Relaxed structures from a DFT study of Ta on As's site in As2Se3 (P21/c)

They can include metastable forms and reference structures, such as a clean host or a free molecule. Learned potentials proposed many of the starting structures, and made any amorphous part.

A periodic cell (As23Se36Ta, charge +2), relaxed in r2SCAN+rVV10:
60
Lattice="0 9.9959 0 0.1042 0 12.0943 12.9675 0 0.0064" pbc="T T T"
As 12.474 6.808 0.141
As 3.76 6.743 0.155
As 8.154 6.815 0.18
Se 0.151 8.849 1.207
Se 4.416 8.785 1.204
Se 8.787 8.869 1.217
Se 10.536 2.134 1.398
Se 1.987 2.035 1.457
Se 6.296 2.075 1.519
Se 10.91 5.979 1.813
Se 2.247 5.911 1.883
Se 6.626 5.926 1.877
As 1.681 8.028 2.891
As 5.997 8.03 2.874
As 10.381 8.089 2.859
As 0.533 3.026 3.147
As 9.128 3.109 3.065
As 4.867 3.093 3.242
Se 4.333 0.92 4.162
Se 12.554 1.01 4.212
Se 8.868 0.977 4.303
Se 10.77 4.226 4.614
Se 0.259 7.002 4.588
Se 4.632 6.991 4.609
Se 8.925 7.186 4.605
Se 2.038 3.736 4.884
Se 6.497 3.81 4.912
Ta 10.827 2.122 5.669
As 2.76 1.669 5.861
As 7.081 1.742 5.932
As 1.679 8.182 6.198
As 6.035 8.199 6.215
As 10.379 8.269 6.251
Se 2.359 6.134 7.241
Se 6.704 6.166 7.281
Se 10.984 6.178 7.251
Se 8.774 2.705 7.388
Se 12.431 2.643 7.473
Se 4.161 2.909 7.458
Se 0.194 9.022 7.933
Se 4.482 9.055 7.908
Se 8.844 9.068 7.976
As 3.897 6.944 8.925
As 12.583 6.913 8.937
As 8.258 6.949 8.96
As 2.859 1.892 9.231
As 6.881 1.818 9.392
As 11.193 1.805 9.432
Se 2.276 4.006 10.217
Se 10.721 4.042 10.207
Se 6.515 4.083 10.186
Se 2.489 7.976 10.636
Se 11.172 7.987 10.618
Se 6.826 7.974 10.655
Se 4.636 1.172 10.816
Se 12.962 1.167 10.945
Se 8.498 1.177 11.031
As 0.694 3.242 11.907
As 9.152 3.342 11.907
As 5.029 3.297 11.972

A periodic cell (As23Se36Ta), relaxed in r2SCAN+rVV10:
60
Lattice="0 9.9959 0 0.1042 0 12.0943 12.9675 0 0.0064" pbc="T T T"
As 3.796 6.751 0.189
As 8.176 6.798 0.165
As 12.446 6.755 0.186
Se 0.192 8.818 1.17
Se 4.431 8.818 1.2
Se 8.782 8.882 1.16
Se 10.505 2.163 1.41
Se 1.949 2.11 1.453
Se 6.236 2.077 1.464
Se 2.278 5.919 1.924
Se 6.656 5.969 1.902
Se 10.917 6.009 1.943
As 10.403 8.196 2.826
As 1.678 8.035 2.915
As 6.034 8.086 2.867
As 9.049 3.258 3.012
As 0.459 2.991 3.176
As 4.859 3.112 3.202
Se 12.752 0.809 4.114
Se 4.287 0.963 4.15
Se 8.777 1.053 4.214
Se 0.217 7.065 4.622
Se 4.673 7.051 4.618
Se 9.026 7.406 4.644
Se 10.622 3.778 4.798
Se 1.965 3.748 4.892
Se 6.483 3.836 4.874
Ta 10.971 1.464 5.675
As 2.755 1.714 5.887
As 7.091 1.761 5.887
As 1.652 8.235 6.25
As 6.075 8.267 6.22
As 10.369 8.75 6.231
Se 2.397 6.16 7.2
Se 6.826 6.227 7.228
Se 10.973 6.214 7.244
Se 12.43 2.484 7.406
Se 8.611 2.839 7.475
Se 4.141 2.954 7.477
Se 4.538 9.05 7.946
Se 8.838 9.207 7.985
Se 0.242 8.969 8.063
As 12.518 6.775 8.917
As 3.93 6.921 8.908
As 8.425 6.956 8.898
As 7.037 1.937 9.226
As 2.765 1.952 9.234
As 11.193 1.77 9.4
Se 10.721 4.035 10.1
Se 6.475 4.109 10.145
Se 2.154 4.082 10.185
Se 2.514 7.929 10.631
Se 6.888 7.927 10.605
Se 11.164 7.917 10.652
Se 4.357 1.2 10.9
Se 12.966 1.173 10.941
Se 8.491 1.222 10.989
As 0.627 3.274 11.9
As 4.977 3.294 11.905
As 9.208 3.349 11.895

A periodic cell (As23Se36Ta, atomic moments summing to 1.3 μB), relaxed in r2SCAN+rVV10:
60
Lattice="0 9.9959 0 0.1042 0 12.0943 12.9675 0 0.0064" pbc="T T T"
As 3.795 6.739 0.189
As 12.454 6.739 0.193
As 8.168 6.778 0.2
Se 0.184 8.81 1.171
Se 4.453 8.809 1.192
Se 8.791 8.862 1.189
Se 10.549 2.142 1.407
Se 1.966 2.101 1.459
Se 6.235 2.065 1.456
Se 2.278 5.911 1.915
Se 6.654 5.942 1.927
Se 10.93 5.98 1.948
As 10.432 8.169 2.839
As 1.692 8.04 2.898
As 6.023 8.067 2.878
As 9.121 3.187 3.072
As 0.481 3.043 3.153
As 4.848 3.086 3.195
Se 12.702 0.829 4.124
Se 4.281 0.942 4.153
Se 8.764 0.996 4.235
Se 4.633 7.034 4.604
Se 0.241 7.066 4.611
Se 9.052 7.355 4.663
Se 10.624 3.796 4.843
Se 1.993 3.755 4.869
Se 6.466 3.825 4.868
Ta 10.979 1.454 5.709
As 2.737 1.713 5.879
As 7.076 1.766 5.896
As 1.679 8.241 6.228
As 6.026 8.252 6.213
As 10.396 8.619 6.297
Se 2.367 6.161 7.212
Se 6.732 6.204 7.237
Se 11.029 6.324 7.196
Se 12.519 2.519 7.425
Se 8.604 2.839 7.48
Se 4.139 2.937 7.468
Se 4.502 9.051 7.94
Se 0.267 9.015 8.041
Se 8.779 9.145 8.014
As 12.563 6.848 8.937
As 3.911 6.919 8.913
As 8.286 6.954 8.931
As 7.048 1.912 9.231
As 2.758 1.95 9.226
As 11.272 1.763 9.359
Se 10.756 4.003 10.117
Se 6.484 4.081 10.149
Se 2.172 4.087 10.174
Se 2.511 7.929 10.646
Se 6.84 7.923 10.662
Se 11.169 7.919 10.659
Se 4.348 1.188 10.893
Se 8.517 1.199 10.984
Se 12.997 1.171 10.961
As 0.664 3.272 11.908
As 4.971 3.273 11.903
As 9.23 3.314 11.893

A periodic cell (As23Se36Ta, charge -2), relaxed in r2SCAN+rVV10:
60
Lattice="0 9.9959 0 0.1042 0 12.0943 12.9675 0 0.0064" pbc="T T T"
As 3.805 6.769 0.166
As 8.145 6.792 0.158
As 12.43 6.771 0.182
Se 0.213 8.826 1.172
Se 4.464 8.813 1.212
Se 8.715 8.866 1.193
Se 10.573 2.13 1.448
Se 6.214 2.027 1.452
Se 1.941 2.159 1.453
Se 2.252 5.893 1.866
Se 6.62 5.913 1.893
Se 10.916 6.021 1.948
As 10.41 8.219 2.82
As 1.667 7.998 2.918
As 6.036 8.025 2.887
As 0.521 3.202 3.136
As 9.094 3.212 3.058
As 4.813 3.067 3.171
Se 12.594 0.83 4.178
Se 4.249 0.922 4.163
Se 8.752 1.027 4.216
Se 4.635 7.012 4.619
Se 0.187 7.085 4.636
Se 9.126 7.501 4.694
Se 2.075 3.828 4.799
Se 6.414 3.812 4.846
Se 10.526 3.825 4.869
Ta 10.977 1.464 5.737
As 2.717 1.739 5.863
As 7.074 1.75 5.882
As 6.063 8.234 6.205
As 1.628 8.274 6.254
As 10.491 8.901 6.272
Se 2.36 6.172 7.221
Se 6.791 6.184 7.217
Se 12.548 2.45 7.41
Se 4.161 2.927 7.448
Se 11.013 6.016 7.376
Se 8.573 2.861 7.463
Se 4.528 9.066 7.899
Se 8.776 9.198 7.96
Se 0.25 8.973 8.07
As 12.527 6.726 8.937
As 3.923 6.924 8.89
As 8.398 6.961 8.862
As 7.063 1.898 9.225
As 2.75 1.986 9.2
As 11.252 1.817 9.349
Se 2.213 4.138 10.134
Se 10.703 4.055 10.119
Se 6.492 4.077 10.16
Se 2.528 7.948 10.617
Se 6.857 7.908 10.61
Se 11.157 7.932 10.662
Se 4.314 1.185 10.877
Se 12.995 1.241 10.934
Se 8.531 1.169 10.966
As 0.69 3.33 11.904
As 4.977 3.251 11.894
As 9.259 3.272 11.926

A periodic cell (As23Se36Ta, charge -1, atomic moments summing to 0.6 μB), relaxed in r2SCAN+rVV10:
60
Lattice="0 9.9959 0 0.1042 0 12.0943 12.9675 0 0.0064" pbc="T T T"
As 3.823 6.753 0.191
As 8.179 6.791 0.16
As 12.452 6.769 0.195
Se 0.231 8.828 1.172
Se 4.467 8.812 1.209
Se 8.743 8.876 1.173
Se 1.923 2.164 1.439
Se 10.542 2.151 1.425
Se 6.198 2.044 1.451
Se 2.294 5.93 1.923
Se 6.658 5.942 1.902
Se 10.932 6.042 1.964
As 10.417 8.241 2.822
As 1.689 8.044 2.934
As 6.054 8.051 2.885
As 9.068 3.237 3.031
As 0.466 3.126 3.147
As 4.81 3.071 3.178
Se 4.224 0.933 4.14
Se 12.67 0.909 4.1
Se 8.757 1.05 4.187
Se 4.667 7.022 4.623
Se 0.204 7.113 4.64
Se 9.12 7.514 4.691
Se 10.517 3.854 4.843
Se 2.005 3.799 4.856
Se 6.409 3.811 4.862
Ta 10.974 1.507 5.684
As 2.693 1.73 5.861
As 7.07 1.75 5.867
As 6.091 8.227 6.222
As 1.656 8.254 6.277
As 10.467 8.912 6.269
Se 2.395 6.163 7.216
Se 6.836 6.18 7.215
Se 12.511 2.437 7.407
Se 11.012 6.053 7.354
Se 8.574 2.837 7.458
Se 4.114 2.912 7.466
Se 4.561 9.033 7.946
Se 8.821 9.2 7.989
Se 0.269 8.958 8.093
As 12.535 6.726 8.939
As 3.949 6.904 8.909
As 8.463 6.944 8.854
As 2.718 1.928 9.215
As 7.044 1.904 9.225
As 11.216 1.784 9.346
Se 10.698 4.037 10.086
Se 2.14 4.075 10.146
Se 6.462 4.074 10.14
Se 2.542 7.927 10.632
Se 6.891 7.89 10.596
Se 11.176 7.919 10.666
Se 4.302 1.179 10.89
Se 12.949 1.195 10.943
Se 8.507 1.187 10.976
As 0.613 3.303 11.879
As 4.958 3.26 11.888
As 9.237 3.302 11.901

A periodic cell (As23Se36Ta, charge +1, atomic moments summing to 0.6 μB), relaxed in r2SCAN+rVV10:
60
Lattice="0 9.9959 0 0.1042 0 12.0943 12.9675 0 0.0064" pbc="T T T"
As 12.467 6.81 0.129
As 3.768 6.745 0.164
As 8.143 6.812 0.179
Se 4.422 8.796 1.205
Se 0.159 8.851 1.192
Se 8.771 8.878 1.197
Se 10.556 2.132 1.379
Se 2.044 2.041 1.453
Se 6.248 2.072 1.512
Se 10.906 6 1.797
Se 2.253 5.914 1.883
Se 6.633 5.925 1.89
As 10.376 8.119 2.84
As 1.677 8.034 2.883
As 5.994 8.03 2.877
As 9.147 3.086 3.082
As 0.539 2.981 3.175
As 4.873 3.066 3.287
Se 12.523 0.959 4.129
Se 4.294 0.893 4.173
Se 8.962 0.958 4.306
Se 10.738 4.282 4.575
Se 0.256 7.008 4.582
Se 4.631 6.972 4.603
Se 8.921 7.23 4.596
Se 2.032 3.721 4.9
Se 6.537 3.731 4.94
Ta 10.891 2.189 5.674
As 7.128 1.642 5.935
As 2.74 1.662 5.887
As 1.676 8.193 6.187
As 6.025 8.185 6.211
As 10.383 8.283 6.254
Se 2.342 6.141 7.235
Se 10.984 6.184 7.247
Se 8.845 2.605 7.333
Se 6.695 6.15 7.277
Se 12.525 2.663 7.465
Se 4.147 2.888 7.482
Se 0.19 9.027 7.923
Se 4.485 9.045 7.91
Se 8.827 9.048 7.978
As 3.893 6.933 8.919
As 12.578 6.917 8.931
As 8.246 6.926 8.961
As 2.795 1.917 9.249
As 6.868 1.873 9.392
As 11.246 1.854 9.419
Se 2.233 4.048 10.215
Se 6.478 4.094 10.207
Se 10.738 4.074 10.217
Se 2.494 7.969 10.635
Se 6.815 7.967 10.649
Se 11.172 8.001 10.611
Se 4.502 1.195 10.874
Se 8.511 1.206 10.991
Se 12.982 1.192 10.967
As 9.169 3.343 11.912
As 0.714 3.258 11.95
As 4.951 3.292 12.001

A periodic cell (As23Se36Ta, charge +2), relaxed in r2SCAN+rVV10:
60
Lattice="0 9.9959 0 0.1042 0 12.0943 12.9675 0 0.0064" pbc="T T T"
As 3.774 6.79 0.138
As 8.141 6.775 0.151
As 12.498 6.821 0.156
Se 4.446 8.819 1.212
Se 8.797 8.813 1.193
Se 0.123 8.882 1.176
Se 1.87 2.074 1.413
Se 6.311 2.026 1.457
Se 10.552 2.047 1.519
Se 6.605 5.904 1.84
Se 2.235 5.952 1.841
Se 10.97 5.921 1.853
As 6.01 8 2.865
As 10.382 8.025 2.857
As 1.676 8.064 2.859
As 0.539 3.061 3.217
As 4.953 3.079 3.236
As 9.067 3.115 3.196
Se 8.49 0.906 4.059
Se 12.919 0.904 4.144
Se 4.498 0.933 4.299
Se 0.29 6.998 4.567
Se 4.626 6.964 4.585
Se 8.986 6.98 4.577
Se 2.212 3.787 4.821
Se 6.525 3.821 4.926
Se 10.64 3.762 4.892
As 11.205 1.582 5.706
As 7.038 1.631 5.815
As 2.816 1.747 5.914
As 10.419 8.149 6.18
As 1.695 8.208 6.176
As 6.038 8.172 6.179
Se 2.35 6.165 7.242
Se 11.051 6.128 7.275
Se 6.73 6.17 7.281
Se 12.46 2.686 7.52
Se 4.163 2.949 7.577
Se 8.654 2.906 7.608
Se 0.192 9.078 7.893
Se 4.535 9.058 7.885
Se 8.862 9.081 7.851
As 3.902 6.966 8.914
As 8.285 7.001 8.936
As 12.619 6.978 8.933
As 7.03 1.97 9.2
As 2.771 1.887 9.279
Ta 10.831 2.352 9.35
Se 2.077 4.003 10.218
Se 6.581 4.066 10.252
Se 10.652 4.428 10.467
Se 2.506 8.024 10.616
Se 6.853 7.999 10.639
Se 11.183 7.993 10.627
Se 8.923 1.133 10.678
Se 12.524 1.275 10.812
Se 4.413 1.182 10.918
As 0.545 3.24 11.931
As 4.997 3.262 11.957
As 9.165 3.125 12.087

A periodic cell (As23Se36Ta), relaxed in r2SCAN+rVV10:
60
Lattice="0 9.9959 0 0.1042 0 12.0943 12.9675 0 0.0064" pbc="T T T"
As 8.136 6.769 0.149
As 3.792 6.764 0.153
As 12.496 6.814 0.164
Se 4.455 8.817 1.195
Se 8.775 8.843 1.162
Se 0.164 8.886 1.169
Se 6.263 1.952 1.495
Se 1.946 2.063 1.47
Se 10.58 1.898 1.594
Se 6.614 5.918 1.856
Se 2.259 5.97 1.877
Se 10.979 5.965 1.875
As 10.364 8.091 2.837
As 6.012 8.025 2.87
As 1.686 8.095 2.876
As 4.839 2.985 3.216
As 9.061 2.991 3.166
As 0.549 3.055 3.174
Se 8.469 0.853 4.132
Se 12.919 0.912 4.146
Se 4.266 0.875 4.26
Se 0.271 7.049 4.576
Se 4.614 6.988 4.584
Se 8.995 7.016 4.562
Se 10.607 3.743 4.874
Se 2.138 3.812 4.863
Se 6.409 3.782 4.884
As 11.224 1.608 5.756
As 7.011 1.688 5.895
As 2.686 1.762 5.923
As 1.679 8.235 6.205
As 6.023 8.189 6.19
As 10.408 8.176 6.188
Se 2.328 6.172 7.246
Se 6.722 6.154 7.249
Se 11.019 6.137 7.279
Se 12.602 2.675 7.474
Se 8.545 2.842 7.539
Se 4.1 2.97 7.519
Se 0.177 9.068 7.928
Se 4.532 9.052 7.906
Se 8.832 9.083 7.853
As 3.903 6.93 8.913
As 8.261 6.989 8.919
As 6.94 1.862 9.044
As 12.587 6.954 8.952
As 2.697 2.066 9.281
Ta 11.031 2.394 9.416
Se 6.604 3.94 10.219
Se 2.258 4.208 10.291
Se 10.648 4.495 10.441
Se 9.162 1.143 10.477
Se 2.519 7.992 10.622
Se 6.835 7.98 10.635
Se 11.207 8.038 10.651
Se 4.277 1.184 10.905
Se 12.667 1.379 10.927
As 5.04 3.214 11.933
As 9.299 2.974 12.034
As 0.722 3.339 11.977

A periodic cell (As23Se36Ta, atomic moments summing to 1.2 μB), relaxed in r2SCAN+rVV10:
60
Lattice="0 9.9959 0 0.1042 0 12.0943 12.9675 0 0.0064" pbc="T T T"
As 3.769 6.764 0.147
As 8.145 6.774 0.127
As 12.454 6.809 0.136
Se 4.449 8.8 1.2
Se 8.761 8.836 1.169
Se 0.139 8.865 1.165
Se 6.274 1.974 1.497
Se 1.923 2.071 1.486
Se 10.661 1.923 1.584
Se 6.618 5.902 1.829
Se 10.938 5.949 1.849
Se 2.238 5.937 1.86
As 10.345 8.062 2.839
As 6.018 7.998 2.859
As 1.665 8.058 2.863
As 9.136 3 3.141
As 0.549 3.043 3.239
As 4.868 2.999 3.226
Se 8.513 0.864 4.149
Se 12.932 0.901 4.205
Se 4.29 0.891 4.259
Se 8.958 7.001 4.544
Se 0.262 7.007 4.568
Se 4.624 6.968 4.581
Se 2.164 3.813 4.881
Se 6.445 3.785 4.892
Se 10.64 3.755 4.879
As 11.239 1.626 5.807
As 7.076 1.694 5.885
As 2.737 1.76 5.947
As 10.389 8.206 6.131
As 1.649 8.223 6.194
As 6.031 8.187 6.175
Se 2.31 6.169 7.247
Se 6.74 6.171 7.251
Se 10.944 6.16 7.271
Se 12.551 2.692 7.552
Se 4.154 2.955 7.566
Se 8.53 2.957 7.55
Se 8.844 9.115 7.8
Se 4.525 9.05 7.887
Se 0.132 9.075 7.88
As 3.889 6.947 8.897
As 12.517 6.941 8.927
As 8.298 7.019 8.905
As 7.011 1.962 9.167
As 2.733 1.976 9.293
Ta 10.953 2.324 9.473
Se 10.764 4.598 10.245
Se 6.598 4.029 10.294
Se 2.188 4.107 10.285
Se 8.997 1.055 10.54
Se 2.505 7.993 10.612
Se 6.832 7.979 10.617
Se 11.172 8.059 10.636
Se 4.329 1.175 10.933
Se 12.668 1.326 10.906
As 9.456 3.003 11.952
As 5.011 3.219 11.981
As 0.653 3.313 11.986

A periodic cell (As23Se36Ta, charge -2), relaxed in r2SCAN+rVV10:
60
Lattice="0 9.9959 0 0.1042 0 12.0943 12.9675 0 0.0064" pbc="T T T"
As 3.727 6.648 0.181
As 12.419 6.658 0.23
As 8.013 6.768 0.15
Se 1.74 1.909 1.141
Se 0.153 8.747 1.145
Se 4.338 8.728 1.219
Se 8.688 8.842 1.174
Se 6.299 1.989 1.412
Se 10.524 2.123 1.475
Se 2.192 5.788 1.821
Se 6.535 5.842 1.952
Se 10.853 5.994 1.991
As 1.692 8.014 2.869
As 5.935 7.97 2.883
As 10.323 8.205 2.851
As 0.529 2.543 3.164
As 4.896 2.935 3.197
As 9.094 3.161 3.219
Se 0.563 0.428 4.196
Se 8.613 0.992 4.221
Se 4.572 0.783 4.353
Se 0.306 6.911 4.582
Se 4.566 6.987 4.632
Se 2.206 3.584 4.685
Se 9.021 7.462 4.768
Se 6.413 3.834 4.853
Se 10.513 4.014 4.922
As 2.718 1.549 5.811
As 7.058 1.728 5.89
As 11.275 1.959 6.059
As 1.766 8.054 6.187
As 5.938 8.248 6.224
As 10.777 8.534 6.225
Se 2.446 6.002 7.214
Se 6.628 6.195 7.344
Se 10.91 6.374 7.263
Se 4.131 2.909 7.49
Se 12.728 3.024 7.569
Se 8.46 3.201 7.571
Se 0.334 8.943 7.952
Se 4.434 9.005 7.959
Se 9.725 9.735 8.148
Ta 10.7 2.058 8.692
As 3.929 6.838 8.947
As 8.151 6.867 8.987
As 12.539 6.865 8.975
As 2.765 1.879 9.198
As 6.944 2.229 9.25
Se 2.024 3.933 10.19
Se 10.654 4.182 10.175
Se 6.457 4.276 10.372
Se 12.391 1.112 10.542
Se 2.456 7.858 10.625
Se 8.777 1.359 10.69
Se 11.161 7.872 10.697
Se 6.75 7.955 10.661
Se 4.382 1.147 10.86
As 0.304 3.042 11.693
As 4.901 3.19 12.009
As 9.249 3.388 11.969

A periodic cell (As23Se36Ta, charge -3, atomic moments summing to 0.6 μB), relaxed in r2SCAN+rVV10:
60
Lattice="0 9.9959 0 0.1042 0 12.0943 12.9675 0 0.0064" pbc="T T T"
As 7.995 6.775 0.123
As 3.736 6.648 0.173
As 12.402 6.689 0.198
Se 0.148 8.763 1.149
Se 1.745 1.928 1.184
Se 4.334 8.732 1.214
Se 8.674 8.843 1.16
Se 6.314 1.972 1.437
Se 10.551 2.148 1.47
Se 2.199 5.791 1.813
Se 6.538 5.845 1.945
Se 10.843 6.002 1.962
As 10.291 8.195 2.848
As 1.69 8.013 2.865
As 5.933 7.977 2.879
As 0.506 2.564 3.179
As 4.887 2.893 3.217
As 9.137 3.173 3.229
Se 0.554 0.439 4.196
Se 8.629 0.997 4.22
Se 4.551 0.756 4.343
Se 0.318 6.905 4.576
Se 4.568 6.982 4.629
Se 2.203 3.589 4.69
Se 8.974 7.424 4.733
Se 6.4 3.811 4.866
Se 10.541 4.033 4.93
As 2.662 1.556 5.818
As 7.084 1.723 5.901
As 11.298 1.983 6.143
As 1.766 8.057 6.181
As 5.955 8.227 6.225
As 10.687 8.546 6.197
Se 2.44 5.999 7.208
Se 10.903 6.381 7.242
Se 6.604 6.152 7.342
Se 4.119 2.884 7.505
Se 12.867 2.965 7.58
Se 8.466 3.157 7.596
Se 0.353 8.951 7.943
Se 4.435 8.996 7.946
Se 9.742 9.716 8.165
Ta 10.724 2.049 8.734
As 3.925 6.837 8.938
As 12.532 6.873 8.941
As 8.127 6.879 8.96
As 2.714 1.892 9.199
As 6.937 2.186 9.258
Se 10.66 4.217 10.132
Se 2.062 3.977 10.197
Se 6.429 4.231 10.377
Se 12.422 1.14 10.601
Se 2.458 7.859 10.618
Se 6.732 7.964 10.639
Se 8.806 1.377 10.689
Se 11.158 7.917 10.661
Se 4.345 1.139 10.877
As 0.338 3.074 11.707
As 9.278 3.419 11.944
As 4.893 3.16 12.03

A periodic cell (As23Se36Ta, charge -1, atomic moments summing to 0.6 μB), relaxed in r2SCAN+rVV10:
60
Lattice="0 9.9959 0 0.1042 0 12.0943 12.9675 0 0.0064" pbc="T T T"
As 3.718 6.703 0.13
As 8.152 6.74 0.135
As 12.385 6.948 0.14
Se 4.433 8.729 1.185
Se 8.644 8.831 1.192
Se 0.091 8.989 1.209
Se 6.241 1.91 1.522
Se 1.934 1.982 1.483
Se 10.68 1.976 1.551
Se 6.625 5.824 1.83
Se 2.125 5.922 1.801
Se 10.865 6.02 1.822
As 5.994 7.919 2.849
As 1.613 8.053 2.835
As 10.263 8.11 2.855
As 4.775 2.932 3.191
As 0.539 3.013 3.193
As 9.168 2.967 3.173
Se 8.604 0.806 4.138
Se 4.083 0.837 4.184
Se 12.923 0.929 4.291
Se 0.189 7.044 4.532
Se 4.594 6.87 4.559
Se 8.925 7.014 4.575
Se 2.143 3.847 4.827
Se 10.692 3.799 4.847
Se 6.383 3.57 4.924
As 6.974 1.444 5.776
As 2.633 1.78 5.916
As 11.311 1.757 5.949
As 6.005 8.081 6.155
As 1.591 8.271 6.153
As 10.329 8.285 6.158
Se 6.709 6.065 7.249
Se 2.158 6.184 7.247
Se 10.991 6.248 7.218
Se 4.164 2.879 7.514
Se 12.529 3.02 7.623
Se 0.109 9.27 7.745
Se 4.482 8.974 7.842
Se 8.745 9.069 7.85
Se 8.97 3.207 7.964
As 3.804 6.889 8.856
As 8.259 6.941 8.902
As 12.522 7.052 8.91
As 7.239 2.038 9.177
As 2.807 1.867 9.259
Ta 10.872 2.689 9.621
Se 2.249 3.972 10.271
Se 11.546 4.882 10.343
Se 6.608 4.019 10.374
Se 6.806 7.9 10.61
Se 2.484 7.964 10.604
Se 11.116 8.178 10.603
Se 8.969 1.063 10.685
Se 4.477 1.09 10.849
Se 12.641 1.285 10.822
As 9.5 3.068 11.933
As 0.621 3.201 11.933
As 4.993 3.132 11.978

A periodic cell (As23Se36Ta, charge +1, atomic moments summing to 0.7 μB), relaxed in r2SCAN+rVV10:
60
Lattice="0 9.9959 0 0.1042 0 12.0943 12.9675 0 0.0064" pbc="T T T"
As 3.785 6.769 0.152
As 8.136 6.782 0.159
As 12.485 6.8 0.159
Se 4.452 8.811 1.202
Se 8.785 8.838 1.182
Se 0.147 8.87 1.16
Se 1.921 2.059 1.443
Se 6.275 1.987 1.471
Se 10.58 2.022 1.534
Se 2.257 5.947 1.867
Se 6.612 5.912 1.855
Se 10.962 5.952 1.874
As 6.012 8.013 2.87
As 1.683 8.072 2.859
As 10.372 8.067 2.852
As 4.882 3.035 3.219
As 0.575 3.061 3.2
As 9.077 3.078 3.176
Se 8.481 0.902 4.084
Se 12.933 0.912 4.129
Se 4.368 0.906 4.258
Se 0.286 7.017 4.568
Se 4.618 6.98 4.584
Se 8.984 7.006 4.57
Se 2.197 3.804 4.849
Se 6.451 3.813 4.899
Se 10.641 3.763 4.875
As 11.243 1.61 5.727
As 7.054 1.683 5.845
As 2.768 1.75 5.924
As 1.691 8.214 6.189
As 6.029 8.185 6.184
As 10.415 8.158 6.184
Se 2.344 6.162 7.241
Se 11.034 6.125 7.274
Se 6.724 6.168 7.265
Se 12.564 2.647 7.501
Se 4.164 2.944 7.558
Se 8.568 2.936 7.553
Se 8.845 9.075 7.842
Se 4.53 9.049 7.9
Se 0.187 9.051 7.917
As 3.905 6.948 8.913
As 12.603 6.947 8.943
As 8.271 6.995 8.932
As 7.018 1.954 9.156
As 2.739 1.966 9.282
Ta 10.924 2.329 9.362
Se 2.172 4.1 10.25
Se 6.582 4.025 10.261
Se 10.559 4.424 10.481
Se 9.011 1.109 10.579
Se 2.514 7.996 10.623
Se 6.835 7.986 10.64
Se 11.193 8.002 10.635
Se 4.332 1.168 10.925
Se 12.594 1.35 10.876
As 4.989 3.228 11.956
As 0.651 3.302 11.951
As 9.195 3.054 12.051

A periodic cell (As23Se36Ta, charge +2), relaxed in r2SCAN+rVV10:
60
Lattice="0 9.9959 0 0.1042 0 12.0943 12.9675 0 0.0064" pbc="T T T"
As 4.123 6.767 0.298
As 8.475 6.772 0.318
As 12.873 6.587 0.365
Se 0.499 8.792 1.137
Se 4.773 8.896 1.2
Se 9.179 8.886 1.193
Se 1.521 2.347 1.279
Se 5.969 2.308 1.415
Se 10.22 2.284 1.408
Se 6.924 6.045 2.027
Se 2.651 6.04 2.087
Se 11.255 5.975 2.076
As 2.003 8.202 2.942
As 6.335 8.2 2.92
As 10.777 8.191 2.89
As 0.141 3.186 3.137
As 8.776 3.287 3.139
As 4.57 3.257 3.216
Se 12.603 0.943 3.864
Se 8.109 1.065 3.871
Se 4.044 1.044 4.037
Se 0.585 7.149 4.657
Se 4.942 7.204 4.668
Se 9.373 7.303 4.696
Se 10.364 3.738 4.907
Se 1.743 3.821 4.859
Se 6.139 3.925 4.963
As 10.814 1.431 5.418
As 2.437 1.697 5.742
As 6.742 1.724 5.746
As 2.038 8.202 6.349
As 10.969 8.233 6.301
As 6.316 8.37 6.316
Se 2.772 6.086 7.225
Se 11.311 6.086 7.292
Se 7.24 6.367 7.273
Se 12.038 1.999 7.458
Se 3.824 2.764 7.478
Se 8.261 2.808 7.512
Se 9.355 9.324 8.002
Se 4.784 9.036 8.072
Se 0.544 8.834 8.151
As 12.951 6.648 9.004
As 4.254 6.857 8.982
As 8.693 7.145 9.044
As 6.613 1.944 9.145
As 2.485 1.672 9.193
Ta 10.404 1.614 9.265
Se 1.603 3.796 9.923
Se 10.325 3.984 10.007
Se 6.213 4.1 10.086
Se 2.78 7.799 10.69
Se 7.148 7.906 10.731
Se 12.145 0.986 10.848
Se 11.542 7.574 10.75
Se 8.305 1.134 10.854
Se 4.105 1.187 10.934
As 13.056 3.174 11.696
As 4.63 3.369 11.817
As 8.855 3.305 11.861

A periodic cell (As23Se36Ta), relaxed in r2SCAN+rVV10:
60
Lattice="0 9.9959 0 0.1042 0 12.0943 12.9675 0 0.0064" pbc="T T T"
As 12.836 6.564 0.316
As 4.163 6.76 0.263
As 8.426 6.768 0.258
Se 0.488 8.754 1.118
Se 4.776 8.893 1.18
Se 9.155 8.877 1.159
Se 1.548 2.203 1.262
Se 5.954 2.274 1.427
Se 10.241 2.257 1.446
Se 2.69 6.004 2.038
Se 6.917 6.036 2.03
Se 11.236 5.972 2.046
As 2.026 8.168 2.89
As 6.364 8.207 2.89
As 10.73 8.187 2.865
As 0.199 3.105 3.094
As 4.564 3.202 3.236
As 8.822 3.233 3.168
Se 12.677 0.923 3.939
Se 8.177 1.03 3.981
Se 4.045 1.005 4.095
Se 0.626 7.13 4.612
Se 4.982 7.255 4.665
Se 9.324 7.329 4.675
Se 1.787 3.815 4.826
Se 10.402 3.771 4.9
Se 6.133 3.902 4.967
As 10.973 1.535 5.625
As 2.417 1.706 5.767
As 6.802 1.73 5.81
As 2.047 8.208 6.304
As 10.947 8.281 6.252
As 6.381 8.371 6.327
Se 2.799 6.104 7.195
Se 11.244 6.126 7.253
Se 7.178 6.3 7.309
Se 12.139 2.435 7.512
Se 3.823 2.77 7.487
Se 8.304 2.864 7.574
Se 4.82 9.052 8.049
Se 9.578 9.417 8.042
Se 0.527 8.855 8.078
As 12.911 6.666 8.94
As 4.294 6.871 8.949
Ta 10.415 1.508 9.122
As 8.636 6.904 9.082
As 2.451 1.703 9.19
As 6.709 1.966 9.214
Se 1.604 3.799 9.997
Se 10.415 3.929 10.045
Se 6.182 4.102 10.154
Se 11.506 7.557 10.706
Se 2.802 7.787 10.661
Se 7.14 7.912 10.696
Se 12.163 0.888 10.795
Se 4.06 1.171 10.925
Se 8.395 1.248 10.886
As 13.003 3.046 11.683
As 4.597 3.325 11.855
As 8.963 3.441 11.907
